Relaxed structures: TaNb3As2P2

A uniaxial stress strained TaNb3As2P2 along [001]. Positive strain is tensile. Indices refer to the conventional cell of the ordered crystal (Pmm2). The atoms and the rest of the lattice relaxed, so that the only stress is the imposed one.

TaNb3As2P2 (Pmm2), relaxed in AM05 (SIESTA):
{"group": "Pmm2", "cell": {"a": 3.362, "b": 3.401, "c": 11.443}, "sites": [["As", "1b", 0, 0.5, 0.6673], ["As", "1c", 0.5, 0, 0.1676], ["Nb", "1a", 0, 0, 0.4946], ["Nb", "1c", 0.5, 0, 0.7543], ["Nb", "1d", 0.5, 0.5, 0.9952], ["P", "1a", 0, 0, 0.9179], ["P", "1d", 0.5, 0.5, 0.4175], ["Ta", "1b", 0, 0.5, 0.2551]]}

TaNb3As2P2 (Pmm2), -1.2% uniaxial strain along [001], relaxed in r2SCAN (VASP):
{"group": "Pmm2", "cell": {"a": 3.384, "b": 3.423, "c": 11.466}, "sites": [["As", "1b", 0, 0.5, 0.6674], ["As", "1c", 0.5, 0, 0.1677], ["Nb", "1a", 0, 0, 0.4951], ["Nb", "1c", 0.5, 0, 0.7539], ["Nb", "1d", 0.5, 0.5, 0.9957], ["P", "1a", 0, 0, 0.9177], ["P", "1d", 0.5, 0.5, 0.4173], ["Ta", "1b", 0, 0.5, 0.2547]]}

TaNb3As2P2 (Pmm2), -1.2% uniaxial strain along [001], relaxed in PBEsol (GPAW):
{"group": "Pmm2", "cell": {"a": 3.366, "b": 3.408, "c": 11.319}, "sites": [["As", "1b", 0, 0.5, 0.6678], ["As", "1c", 0.5, 0, 0.1674], ["Nb", "1a", 0, 0, 0.4951], ["Nb", "1c", 0.5, 0, 0.7535], ["Nb", "1d", 0.5, 0.5, 0.9951], ["P", "1a", 0, 0, 0.918], ["P", "1d", 0.5, 0.5, 0.4184], ["Ta", "1b", 0, 0.5, 0.2542]]}

TaNb3As2P2 (Pmm2), -1.2% uniaxial strain along [001], relaxed in AM05 (SIESTA):
{"group": "Pmm2", "cell": {"a": 3.368, "b": 3.416, "c": 11.305}, "sites": [["As", "1b", 0, 0.5, 0.6677], ["As", "1c", 0.5, 0, 0.168], ["Nb", "1a", 0, 0, 0.4943], ["Nb", "1c", 0.5, 0, 0.7537], ["Nb", "1d", 0.5, 0.5, 0.9949], ["P", "1a", 0, 0, 0.9184], ["P", "1d", 0.5, 0.5, 0.418], ["Ta", "1b", 0, 0.5, 0.2544]]}

TaNb3As2P2 (Pmm2), +1.2% uniaxial strain along [001], relaxed in r2SCAN (VASP):
{"group": "Pmm2", "cell": {"a": 3.369, "b": 3.396, "c": 11.744}, "sites": [["As", "1b", 0, 0.5, 0.6666], ["As", "1c", 0.5, 0, 0.1671], ["Nb", "1a", 0, 0, 0.4955], ["Nb", "1c", 0.5, 0, 0.7547], ["Nb", "1d", 0.5, 0.5, 0.9963], ["P", "1a", 0, 0, 0.917], ["P", "1d", 0.5, 0.5, 0.4166], ["Ta", "1b", 0, 0.5, 0.2557]]}

TaNb3As2P2 (Pmm2), +1.2% uniaxial strain along [001], relaxed in PBEsol (GPAW):
{"group": "Pmm2", "cell": {"a": 3.352, "b": 3.38, "c": 11.594}, "sites": [["As", "1b", 0, 0.5, 0.667], ["As", "1c", 0.5, 0, 0.1667], ["Nb", "1a", 0, 0, 0.4956], ["Nb", "1c", 0.5, 0, 0.7545], ["Nb", "1d", 0.5, 0.5, 0.9957], ["P", "1a", 0, 0, 0.9172], ["P", "1d", 0.5, 0.5, 0.4176], ["Ta", "1b", 0, 0.5, 0.2554]]}

TaNb3As2P2 (Pmm2), +1.2% uniaxial strain along [001], relaxed in AM05 (SIESTA):
{"group": "Pmm2", "cell": {"a": 3.354, "b": 3.386, "c": 11.579}, "sites": [["As", "1b", 0, 0.5, 0.6668], ["As", "1c", 0.5, 0, 0.1673], ["Nb", "1a", 0, 0, 0.4948], ["Nb", "1c", 0.5, 0, 0.7548], ["Nb", "1d", 0.5, 0.5, 0.9955], ["P", "1a", 0, 0, 0.9175], ["P", "1d", 0.5, 0.5, 0.4171], ["Ta", "1b", 0, 0.5, 0.2557]]}

TaNb3As2P2 (Pmm2), +2.4% uniaxial strain along [001], relaxed in r2SCAN (VASP):
{"group": "Pmm2", "cell": {"a": 3.361, "b": 3.383, "c": 11.884}, "sites": [["As", "1b", 0, 0.5, 0.6662], ["As", "1c", 0.5, 0, 0.1668], ["Nb", "1a", 0, 0, 0.4957], ["Nb", "1c", 0.5, 0, 0.7552], ["Nb", "1d", 0.5, 0.5, 0.9965], ["P", "1a", 0, 0, 0.9167], ["P", "1d", 0.5, 0.5, 0.4163], ["Ta", "1b", 0, 0.5, 0.2561]]}

TaNb3As2P2 (Pmm2), +2.4% uniaxial strain along [001], relaxed in PBEsol (GPAW):
{"group": "Pmm2", "cell": {"a": 3.343, "b": 3.366, "c": 11.731}, "sites": [["As", "1b", 0, 0.5, 0.6665], ["As", "1c", 0.5, 0, 0.1663], ["Nb", "1a", 0, 0, 0.4958], ["Nb", "1c", 0.5, 0, 0.755], ["Nb", "1d", 0.5, 0.5, 0.996], ["P", "1a", 0, 0, 0.9168], ["P", "1d", 0.5, 0.5, 0.4171], ["Ta", "1b", 0, 0.5, 0.256]]}

TaNb3As2P2 (Pmm2), +2.4% uniaxial strain along [001], relaxed in AM05 (SIESTA):
{"group": "Pmm2", "cell": {"a": 3.346, "b": 3.373, "c": 11.716}, "sites": [["As", "1b", 0, 0.5, 0.6664], ["As", "1c", 0.5, 0, 0.167], ["Nb", "1a", 0, 0, 0.495], ["Nb", "1c", 0.5, 0, 0.7552], ["Nb", "1d", 0.5, 0.5, 0.9958], ["P", "1a", 0, 0, 0.9171], ["P", "1d", 0.5, 0.5, 0.4167], ["Ta", "1b", 0, 0.5, 0.2563]]}

TaNb3As2P2 (Pmm2), +2.4% uniaxial strain along [001], other dimensions held, relaxed in r2SCAN (VASP):
{"group": "Pmm2", "cell": {"a": 3.377, "b": 3.41, "c": 11.884}, "sites": [["As", "1b", 0, 0.5, 0.6664], ["As", "1c", 0.5, 0, 0.1671], ["Nb", "1a", 0, 0, 0.4955], ["Nb", "1c", 0.5, 0, 0.755], ["Nb", "1d", 0.5, 0.5, 0.9964], ["P", "1a", 0, 0, 0.9169], ["P", "1d", 0.5, 0.5, 0.4163], ["Ta", "1b", 0, 0.5, 0.2559]]}

TaNb3As2P2 (Pmm2), +2.4% uniaxial strain along [001], other dimensions held, relaxed in PBEsol (GPAW):
{"group": "Pmm2", "cell": {"a": 3.359, "b": 3.393, "c": 11.731}, "sites": [["As", "1b", 0, 0.5, 0.6667], ["As", "1c", 0.5, 0, 0.1666], ["Nb", "1a", 0, 0, 0.4957], ["Nb", "1c", 0.5, 0, 0.7547], ["Nb", "1d", 0.5, 0.5, 0.9959], ["P", "1a", 0, 0, 0.917], ["P", "1d", 0.5, 0.5, 0.4172], ["Ta", "1b", 0, 0.5, 0.2558]]}

TaNb3As2P2 (Pmm2), +2.4% uniaxial strain along [001], other dimensions held, relaxed in AM05 (SIESTA):
{"group": "Pmm2", "cell": {"a": 3.362, "b": 3.401, "c": 11.716}, "sites": [["As", "1b", 0, 0.5, 0.6666], ["As", "1c", 0.5, 0, 0.1672], ["Nb", "1a", 0, 0, 0.4949], ["Nb", "1c", 0.5, 0, 0.7551], ["Nb", "1d", 0.5, 0.5, 0.9957], ["P", "1a", 0, 0, 0.9172], ["P", "1d", 0.5, 0.5, 0.4167], ["Ta", "1b", 0, 0.5, 0.2561]]}
